Relaxed structures: MgCu8In3

In MgCu8In3, one In atom in 9 (next to 12 Cu, 1 In and 3 Mg) was replaced by Zn, Ge or Cd. All runs used one cell of 36 atoms, in which the atoms and the lattice relaxed.

MgCu8In3 (Cm), relaxed in r2SCAN:
{"group": "Cm", "cell": {"a": 8.588, "b": 4.954, "c": 8.622, "beta": 109.34}, "sites": [["Cu", "2a", 0.1863, 0.5, 0.0587], ["Cu", "2a", 0.1865, 0, 0.5586], ["Cu", "2a", 0.4361, 0.5, 0.3076], ["Cu", "2a", 0.4368, 0, 0.8102], ["Cu", "4b", 0.1858, 0.2498, 0.3076], ["Cu", "4b", 0.1863, 0.2503, 0.8102], ["In", "2a", 0.3713, 0, 0.1139], ["In", "2a", 0.3767, 0.5, 0.6304], ["In", "2a", 0.4978, 0, 0.4929], ["Mg", "2a", 0.4999, 0.5, 0.9994]]}

MgCu8In3 (Cm), relaxed in PBEsol:
{"group": "Cm", "cell": {"a": 8.551, "b": 4.933, "c": 8.585, "beta": 109.33}, "sites": [["Cu", "2a", 0.1863, 0.5, 0.0588], ["Cu", "2a", 0.1865, 0, 0.5586], ["Cu", "2a", 0.4361, 0.5, 0.3077], ["Cu", "2a", 0.4368, 0, 0.8101], ["Cu", "4b", 0.1859, 0.2499, 0.3077], ["Cu", "4b", 0.1863, 0.2502, 0.8101], ["In", "2a", 0.3713, 0, 0.114], ["In", "2a", 0.3767, 0.5, 0.6303], ["In", "2a", 0.4978, 0, 0.4928], ["Mg", "2a", 0.4999, 0.5, 0.9995]]}

MgCu8In3 (Cm), relaxed in HSE06:
{"group": "Cm", "cell": {"a": 8.682, "b": 5.001, "c": 8.744, "beta": 109.23}, "sites": [["Cu", "2a", 0.1863, 0.5, 0.0589], ["Cu", "2a", 0.1866, 0, 0.5586], ["Cu", "2a", 0.4362, 0.5, 0.3075], ["Cu", "2a", 0.4368, 0, 0.8107], ["Cu", "4b", 0.1859, 0.2498, 0.3075], ["Cu", "4b", 0.1863, 0.2502, 0.8105], ["In", "2a", 0.3715, 0, 0.1146], ["In", "2a", 0.3763, 0.5, 0.6297], ["In", "2a", 0.4977, 0, 0.4919], ["Mg", "2a", 0.5, 0.5, 0.9994]]}

MgCu8In3 (Cm), relaxed in HISS:
{"group": "Cm", "cell": {"a": 8.657, "b": 4.986, "c": 8.725, "beta": 109.2}, "sites": [["Cu", "2a", 0.1863, 0.5, 0.059], ["Cu", "2a", 0.1866, 0, 0.5586], ["Cu", "2a", 0.4362, 0.5, 0.3078], ["Cu", "2a", 0.4368, 0, 0.8105], ["Cu", "4b", 0.1861, 0.25, 0.3079], ["Cu", "4b", 0.1862, 0.2503, 0.8103], ["In", "2a", 0.3718, 0, 0.1154], ["In", "2a", 0.376, 0.5, 0.6287], ["In", "2a", 0.4977, 0, 0.492], ["Mg", "2a", 0.4999, 0.5, 0.9991]]}

Zn substituting for In (next to 12 Cu, 1 In and 3 Mg) in MgCu8In3 (Cm), 1 in 9, relaxed in r2SCAN:
36
Lattice="0.0041 -8.5577 0.0058 -7.4132 -4.2753 -0.0058 2.463 -1.422 -8.1046" pbc="T T T"
Cu -3.712 -12.118 -6.571
Cu -4.945 -9.982 -6.573
Cu -0.001 -9.969 -6.599
Cu -3.702 -7.838 -6.565
Cu -1.23 -7.845 -6.6
Cu 1.224 -7.848 -6.599
Cu -2.472 -5.707 -6.565
Cu -1.237 -3.56 -6.573
Cu 1.23 -3.56 -6.571
In -2.471 -9.961 -5.114
In -4.93 -5.709 -5.12
In -0.018 -5.712 -5.114
Cu -4.947 -8.551 -4.527
Cu -0.004 -8.553 -4.535
Cu -2.477 -4.274 -4.527
In -4.946 -11.405 -4.002
In -0.005 -2.847 -4.002
In -2.476 -7.126 -3.863
Cu -6.178 -9.265 -2.491
Cu -3.706 -9.258 -2.479
Cu -1.238 -9.259 -2.484
Cu -4.935 -7.129 -2.481
Cu -0.01 -7.131 -2.484
Cu -6.182 -4.986 -2.5
Cu -3.703 -4.995 -2.481
Cu -1.244 -4.995 -2.479
Cu -2.474 -2.85 -2.491
In -4.939 -11.408 -0.918
Zn -2.464 -7.133 -0.873
In 0.001 -2.851 -0.918
Cu -2.466 -9.967 -0.478
Cu -4.932 -5.708 -0.481
Cu -0.01 -5.714 -0.478
Mg -4.873 -8.516 -0.024
Mg -0.063 -8.519 -0.02
Mg -2.471 -4.355 -0.024

Zn substituting for In (next to 12 Cu, 1 In and 3 Mg) in MgCu8In3 (Cm), 1 in 9, relaxed in PBEsol:
36
Lattice="0.0037 -8.5232 0.0051 -7.3831 -4.2584 -0.0051 2.4539 -1.4168 -8.0706" pbc="T T T"
Cu 0 -9.929 -6.57
Cu -1.225 -7.814 -6.571
Cu 1.22 -7.817 -6.57
Cu -3.696 -12.07 -6.543
Cu -4.925 -9.942 -6.544
Cu -3.687 -7.807 -6.535
Cu -2.462 -5.684 -6.535
Cu -1.232 -3.546 -6.544
Cu 1.225 -3.546 -6.543
In -2.461 -9.921 -5.092
In -4.91 -5.686 -5.098
In -0.018 -5.69 -5.092
Cu -4.927 -8.517 -4.507
Cu -0.003 -8.519 -4.516
Cu -2.467 -4.256 -4.507
In -4.926 -11.36 -3.984
In -0.005 -2.836 -3.984
In -2.466 -7.097 -3.848
Cu -6.153 -9.229 -2.482
Cu -3.69 -9.221 -2.47
Cu -1.233 -9.222 -2.475
Cu -4.915 -7.101 -2.471
Cu -0.009 -7.103 -2.475
Cu -6.156 -4.967 -2.491
Cu -3.687 -4.975 -2.471
Cu -1.239 -4.975 -2.47
Cu -2.464 -2.838 -2.482
In -4.919 -11.363 -0.914
Zn -2.455 -7.104 -0.872
In 0.001 -2.84 -0.914
Cu -2.456 -9.928 -0.477
Cu -4.914 -5.684 -0.478
Cu -0.009 -5.69 -0.477
Mg -4.854 -8.482 -0.024
Mg -0.063 -8.485 -0.021
Mg -2.461 -4.337 -0.024

Zn substituting for In (next to 12 Cu, 1 In and 3 Mg) in MgCu8In3 (Cm), 1 in 9, relaxed in HSE06:
36
Lattice="0.017 -8.6409 0.0083 -7.4917 -4.3058 -0.0083 2.4894 -1.4373 -8.2312" pbc="T T T"
Cu -3.738 -12.231 -6.677
Cu -4.988 -10.069 -6.679
Cu 0.012 -10.066 -6.697
Cu -3.736 -7.91 -6.673
Cu -1.235 -7.918 -6.704
Cu 1.249 -7.924 -6.697
Cu -2.493 -5.756 -6.673
Cu -1.249 -3.592 -6.679
Cu 1.249 -3.594 -6.677
In -2.486 -10.053 -5.187
In -4.977 -5.757 -5.194
In -0.012 -5.767 -5.187
Cu -4.992 -8.625 -4.599
Cu 0.006 -8.634 -4.602
Cu -2.501 -4.311 -4.599
In -4.989 -11.506 -4.059
In -0.005 -2.873 -4.059
In -2.498 -7.189 -3.912
Cu -6.237 -9.345 -2.531
Cu -3.739 -9.345 -2.517
Cu -1.239 -9.349 -2.521
Cu -4.987 -7.19 -2.524
Cu 0.002 -7.199 -2.521
Cu -6.247 -5.024 -2.54
Cu -3.742 -5.033 -2.524
Cu -1.251 -5.036 -2.517
Cu -2.5 -2.873 -2.531
In -4.98 -11.512 -0.94
Zn -2.478 -7.201 -0.895
In 0.005 -2.878 -0.94
Cu -2.48 -10.063 -0.484
Cu -4.984 -5.754 -0.491
Cu 0 -5.767 -0.484
Mg -4.921 -8.591 -0.024
Mg -0.048 -8.603 -0.016
Mg -2.495 -4.39 -0.024

Zn substituting for In (next to 12 Cu, 1 In and 3 Mg) in MgCu8In3 (Cm), 1 in 9, relaxed in HISS:
36
Lattice="0.0192 -8.615 0.0078 -7.4704 -4.2908 -0.0078 2.4838 -1.434 -8.2159" pbc="T T T"
Cu -3.724 -12.195 -6.663
Cu -4.971 -10.038 -6.664
Cu 0.014 -10.037 -6.68
Cu -3.723 -7.885 -6.659
Cu -1.23 -7.893 -6.687
Cu 1.249 -7.9 -6.68
Cu -2.484 -5.739 -6.659
Cu -1.243 -3.582 -6.664
Cu 1.248 -3.583 -6.663
In -2.476 -10.023 -5.169
In -4.962 -5.739 -5.176
In -0.009 -5.75 -5.169
Cu -4.975 -8.598 -4.591
Cu 0.008 -8.608 -4.593
Cu -2.492 -4.298 -4.591
In -4.972 -11.47 -4.052
In -0.004 -2.864 -4.052
In -2.489 -7.167 -3.906
Cu -6.218 -9.316 -2.529
Cu -3.726 -9.318 -2.515
Cu -1.233 -9.322 -2.519
Cu -4.972 -7.166 -2.523
Cu 0.006 -7.176 -2.519
Cu -6.228 -5.008 -2.538
Cu -3.731 -5.017 -2.523
Cu -1.245 -5.02 -2.515
Cu -2.493 -2.863 -2.529
In -4.963 -11.476 -0.945
Zn -2.469 -7.178 -0.907
In 0.005 -2.87 -0.945
Cu -2.471 -10.035 -0.484
Cu -4.97 -5.734 -0.491
Cu 0.003 -5.748 -0.484
Mg -4.905 -8.563 -0.021
Mg -0.046 -8.577 -0.013
Mg -2.488 -4.376 -0.021

Ge substituting for In (next to 12 Cu, 1 In and 3 Mg) in MgCu8In3 (Cm), 1 in 9, relaxed in r2SCAN:
36
Lattice="0.0008 -8.5634 0.0004 -7.4165 -4.281 -0.0004 2.4718 -1.4271 -8.1161" pbc="T T T"
Cu -3.711 -12.136 -6.586
Cu -4.945 -9.992 -6.584
Cu 0 -9.99 -6.573
Cu -3.701 -7.851 -6.585
Cu -1.237 -7.849 -6.577
Cu 1.236 -7.85 -6.573
Cu -2.467 -5.713 -6.585
Cu -1.235 -3.565 -6.584
Cu 1.239 -3.563 -6.586
In -2.476 -9.978 -5.128
In -4.927 -5.718 -5.13
In -0.013 -5.712 -5.128
Cu -4.943 -8.561 -4.536
Cu -0.005 -8.56 -4.533
Cu -2.473 -4.283 -4.536
In -4.946 -11.416 -4.014
In -0.002 -2.853 -4.014
In -2.47 -7.137 -3.907
Cu -6.182 -9.275 -2.49
Cu -3.709 -9.273 -2.5
Cu -1.233 -9.278 -2.5
Cu -4.948 -7.135 -2.505
Cu 0.002 -7.138 -2.5
Cu -6.181 -4.994 -2.493
Cu -3.71 -4.991 -2.505
Cu -1.239 -4.996 -2.5
Cu -2.474 -2.853 -2.49
In -4.942 -11.416 -0.929
In 0 -2.857 -0.929
Ge -2.468 -7.138 -0.797
Cu -2.471 -9.967 -0.48
Cu -4.925 -5.719 -0.484
Cu -0.02 -5.721 -0.48
Mg -4.902 -8.538 -0.016
Mg -0.037 -8.542 -0.016
Mg -2.473 -4.33 -0.016

Ge substituting for In (next to 12 Cu, 1 In and 3 Mg) in MgCu8In3 (Cm), 1 in 9, relaxed in PBEsol:
36
Lattice="0.0007 -8.5283 0.0001 -7.3861 -4.2636 -0.0001 2.462 -1.4214 -8.0829" pbc="T T T"
Cu -3.695 -12.086 -6.558
Cu -4.925 -9.952 -6.556
Cu -3.686 -7.819 -6.555
Cu -2.457 -5.69 -6.555
Cu -1.229 -3.551 -6.556
Cu 1.233 -3.549 -6.558
Cu 0.001 -9.948 -6.547
Cu -1.23 -7.818 -6.549
Cu 1.23 -7.818 -6.547
In -2.465 -9.938 -5.106
In -4.907 -5.695 -5.108
In -0.011 -5.688 -5.106
Cu -4.924 -8.527 -4.518
Cu -0.003 -8.526 -4.516
Cu -2.463 -4.264 -4.518
In -4.925 -11.369 -3.995
In -0.002 -2.842 -3.995
In -2.46 -7.107 -3.898
Cu -6.157 -9.237 -2.48
Cu -3.693 -9.234 -2.49
Cu -1.229 -9.238 -2.49
Cu -4.925 -7.107 -2.493
Cu 0.001 -7.109 -2.49
Cu -6.155 -4.975 -2.483
Cu -3.693 -4.973 -2.493
Cu -1.235 -4.976 -2.49
Cu -2.464 -2.841 -2.48
In -4.922 -11.37 -0.925
In 0 -2.845 -0.925
Ge -2.459 -7.108 -0.816
Cu -2.461 -9.926 -0.478
Cu -4.905 -5.696 -0.481
Cu -0.02 -5.698 -0.478
Mg -4.886 -8.505 -0.014
Mg -0.034 -8.508 -0.015
Mg -2.463 -4.308 -0.014

Ge substituting for In (next to 12 Cu, 1 In and 3 Mg) in MgCu8In3 (Cm), 1 in 9, relaxed in HSE06:
36
Lattice="0.0004 -8.6506 0.003 -7.4918 -4.325 -0.003 2.4924 -1.439 -8.2282" pbc="T T T"
Cu -3.752 -12.259 -6.678
Cu -4.997 -10.093 -6.677
Cu -0.004 -10.089 -6.663
Cu -3.744 -7.929 -6.679
Cu -1.251 -7.928 -6.674
Cu 1.244 -7.927 -6.663
Cu -2.497 -5.769 -6.679
Cu -1.25 -3.602 -6.677
Cu 1.249 -3.597 -6.678
In -2.502 -10.073 -5.192
In -4.979 -5.776 -5.198
In -0.019 -5.772 -5.192
Cu -4.994 -8.646 -4.599
Cu -0.01 -8.645 -4.593
Cu -2.501 -4.327 -4.599
In -4.998 -11.529 -4.067
In -0.006 -2.883 -4.067
In -2.5 -7.207 -3.948
Cu -6.248 -9.369 -2.526
Cu -3.748 -9.365 -2.531
Cu -1.249 -9.368 -2.529
Cu -5 -7.208 -2.538
Cu -0.002 -7.21 -2.529
Cu -6.245 -5.045 -2.532
Cu -3.75 -5.042 -2.538
Cu -1.255 -5.048 -2.531
Cu -2.502 -2.88 -2.526
In -4.992 -11.53 -0.947
In -0.002 -2.887 -0.947
Ge -2.491 -7.212 -0.838
Cu -2.496 -10.07 -0.484
Cu -4.978 -5.777 -0.492
Cu -0.019 -5.779 -0.484
Mg -4.944 -8.619 -0.016
Mg -0.044 -8.625 -0.013
Mg -2.499 -4.385 -0.016

Ge substituting for In (next to 12 Cu, 1 In and 3 Mg) in MgCu8In3 (Cm), 1 in 9, relaxed in HISS:
36
Lattice="0.0005 -8.6251 0.0038 -7.4697 -4.3121 -0.0038 2.4839 -1.4341 -8.2098" pbc="T T T"
Cu -3.742 -12.223 -6.66
Cu -4.983 -10.062 -6.66
Cu -3.733 -7.905 -6.663
Cu -1.249 -7.904 -6.657
Cu -2.49 -5.752 -6.663
Cu -1.246 -3.591 -6.66
Cu 1.245 -3.585 -6.66
Cu -0.006 -10.06 -6.644
Cu 1.24 -7.902 -6.644
In -2.494 -10.044 -5.171
In -4.966 -5.757 -5.178
In -0.018 -5.755 -5.171
Cu -4.979 -8.62 -4.589
Cu -0.011 -8.618 -4.582
Cu -2.494 -4.316 -4.589
In -4.983 -11.494 -4.059
In -0.007 -2.875 -4.059
In -2.494 -7.185 -3.943
Cu -6.23 -9.342 -2.524
Cu -3.736 -9.336 -2.527
Cu -1.246 -9.34 -2.525
Cu -4.986 -7.185 -2.535
Cu -0.004 -7.188 -2.525
Cu -6.227 -5.03 -2.531
Cu -3.74 -5.026 -2.535
Cu -1.252 -5.033 -2.527
Cu -2.494 -2.871 -2.524
In -4.977 -11.496 -0.951
In -0.002 -2.879 -0.951
Ge -2.482 -7.192 -0.847
Cu -2.488 -10.04 -0.483
Cu -4.963 -5.759 -0.492
Cu -0.019 -5.762 -0.483
Mg -4.928 -8.593 -0.014
Mg -0.045 -8.599 -0.009
Mg -2.492 -4.373 -0.014

Cd substituting for In (next to 12 Cu, 1 In and 3 Mg) in MgCu8In3 (Cm), 1 in 9, relaxed in r2SCAN:
36
Lattice="0.0045 -8.5798 0.0054 -7.4326 -4.286 -0.0054 2.4702 -1.4262 -8.1291" pbc="T T T"
Cu -3.717 -12.147 -6.588
Cu -4.954 -10.005 -6.589
Cu 0 -10.007 -6.588
Cu -3.717 -7.857 -6.583
Cu -1.243 -7.859 -6.586
Cu 1.238 -7.862 -6.588
Cu -2.482 -5.718 -6.583
Cu -1.24 -3.573 -6.589
Cu 1.233 -3.573 -6.588
In -2.477 -9.998 -5.125
In -4.952 -5.718 -5.13
In -0.008 -5.721 -5.125
Cu -4.961 -8.574 -4.542
Cu 0 -8.577 -4.539
Cu -2.483 -4.282 -4.542
In -4.956 -11.434 -4.011
In -2.482 -7.144 -3.957
In -0.004 -2.857 -4.011
Cu -6.191 -9.288 -2.502
Cu -3.719 -9.297 -2.5
Cu -1.236 -9.297 -2.499
Cu -4.961 -7.145 -2.502
Cu 0.005 -7.147 -2.499
Cu -6.2 -4.998 -2.505
Cu -3.72 -4.997 -2.502
Cu -1.237 -4.996 -2.5
Cu -2.48 -2.86 -2.502
In -4.952 -11.439 -0.922
Cd -2.475 -7.148 -0.927
In 0.003 -2.858 -0.922
Cu -2.474 -10.018 -0.475
Cu -4.962 -5.712 -0.478
Cu 0.011 -5.715 -0.475
Mg -4.923 -8.559 -0.006
Mg -0.027 -8.562 -0.001
Mg -2.477 -4.323 -0.006

Cd substituting for In (next to 12 Cu, 1 In and 3 Mg) in MgCu8In3 (Cm), 1 in 9, relaxed in PBEsol:
36
Lattice="0.0039 -8.5434 0.005 -7.4007 -4.2683 -0.005 2.46 -1.4203 -8.0939" pbc="T T T"
Cu -3.701 -12.095 -6.558
Cu -4.933 -9.963 -6.559
Cu 0 -9.965 -6.56
Cu -3.702 -7.824 -6.553
Cu -1.238 -7.827 -6.558
Cu 1.233 -7.829 -6.56
Cu -2.472 -5.694 -6.553
Cu -1.235 -3.558 -6.559
Cu 1.228 -3.559 -6.558
In -2.466 -9.955 -5.103
In -4.93 -5.695 -5.107
In -0.009 -5.698 -5.103
Cu -4.94 -8.538 -4.522
Cu 0 -8.541 -4.52
Cu -2.473 -4.264 -4.522
In -4.935 -11.386 -3.992
In -0.004 -2.845 -3.992
In -2.472 -7.114 -3.936
Cu -3.703 -9.256 -2.49
Cu -1.232 -9.256 -2.489
Cu -6.165 -9.25 -2.493
Cu -4.938 -7.115 -2.491
Cu 0.004 -7.117 -2.489
Cu -6.173 -4.977 -2.495
Cu -3.704 -4.977 -2.491
Cu -1.232 -4.977 -2.49
Cu -2.469 -2.848 -2.493
In -4.931 -11.391 -0.918
Cd -2.465 -7.118 -0.924
In 0.002 -2.846 -0.918
Cu -2.463 -9.975 -0.474
Cu -4.941 -5.688 -0.476
Cu 0.01 -5.691 -0.474
Mg -4.898 -8.521 -0.008
Mg -0.03 -8.523 -0.003
Mg -2.467 -4.309 -0.008

Cd substituting for In (next to 12 Cu, 1 In and 3 Mg) in MgCu8In3 (Cm), 1 in 9, relaxed in HSE06:
36
Lattice="0.0177 -8.6624 0.0079 -7.5108 -4.3159 -0.0079 2.4966 -1.4414 -8.2522" pbc="T T T"
Cu -3.743 -12.258 -6.69
Cu -4.997 -10.092 -6.691
Cu 0.013 -10.102 -6.688
Cu -3.751 -7.926 -6.687
Cu -1.248 -7.932 -6.688
Cu 1.262 -7.938 -6.688
Cu -2.504 -5.767 -6.687
Cu -1.251 -3.605 -6.691
Cu 1.251 -3.608 -6.69
In -2.491 -10.09 -5.197
In -5 -5.766 -5.203
In 0 -5.776 -5.197
Cu 0.012 -8.659 -4.605
Cu -5.007 -8.648 -4.612
Cu -2.508 -4.318 -4.612
In -4.999 -11.534 -4.064
In -0.004 -2.882 -4.064
In -2.504 -7.207 -4.007
Cu -6.249 -9.368 -2.541
Cu -3.75 -9.382 -2.537
Cu -1.237 -9.384 -2.535
Cu -5.009 -7.206 -2.541
Cu 0.015 -7.215 -2.535
Cu -6.264 -5.036 -2.544
Cu -3.757 -5.038 -2.541
Cu -1.243 -5.04 -2.537
Cu -2.504 -2.883 -2.541
In -4.991 -11.542 -0.941
Cd -2.492 -7.213 -0.944
In 0.007 -2.885 -0.941
Cu -2.487 -10.112 -0.482
Cu -5.012 -5.759 -0.488
Cu 0.021 -5.768 -0.482
Mg -4.968 -8.633 -0.007
Mg -0.015 -8.644 0.002
Mg -2.501 -4.359 -0.007

Cd substituting for In (next to 12 Cu, 1 In and 3 Mg) in MgCu8In3 (Cm), 1 in 9, relaxed in HISS:
36
Lattice="0.0201 -8.6371 0.0076 -7.49 -4.3012 -0.0076 2.491 -1.4382 -8.2364" pbc="T T T"
Cu -3.73 -12.222 -6.676
Cu -4.981 -10.062 -6.677
Cu 0.015 -10.074 -6.672
Cu -3.738 -7.902 -6.672
Cu -1.243 -7.908 -6.672
Cu 1.262 -7.915 -6.672
Cu -2.496 -5.75 -6.672
Cu -1.246 -3.594 -6.677
Cu 1.249 -3.597 -6.676
In -2.482 -10.061 -5.178
In 0.002 -5.758 -5.178
In -4.985 -5.748 -5.185
Cu -4.991 -8.621 -4.604
Cu 0.014 -8.634 -4.597
Cu -2.499 -4.305 -4.604
In -4.982 -11.499 -4.057
In -0.002 -2.874 -4.057
In -2.495 -7.185 -4
Cu -3.738 -9.355 -2.535
Cu -1.231 -9.358 -2.533
Cu -6.23 -9.339 -2.539
Cu -4.994 -7.183 -2.54
Cu 0.018 -7.193 -2.533
Cu -6.245 -5.02 -2.542
Cu -3.747 -5.022 -2.54
Cu -1.237 -5.024 -2.535
Cu -2.497 -2.873 -2.539
In -4.975 -11.507 -0.947
Cd -2.484 -7.191 -0.949
In 0.008 -2.876 -0.947
Cu -2.478 -10.084 -0.482
Cu 0.024 -5.75 -0.482
Cu -4.998 -5.74 -0.488
Mg -4.954 -8.606 -0.004
Mg -0.011 -8.619 0.005
Mg -2.494 -4.345 -0.004
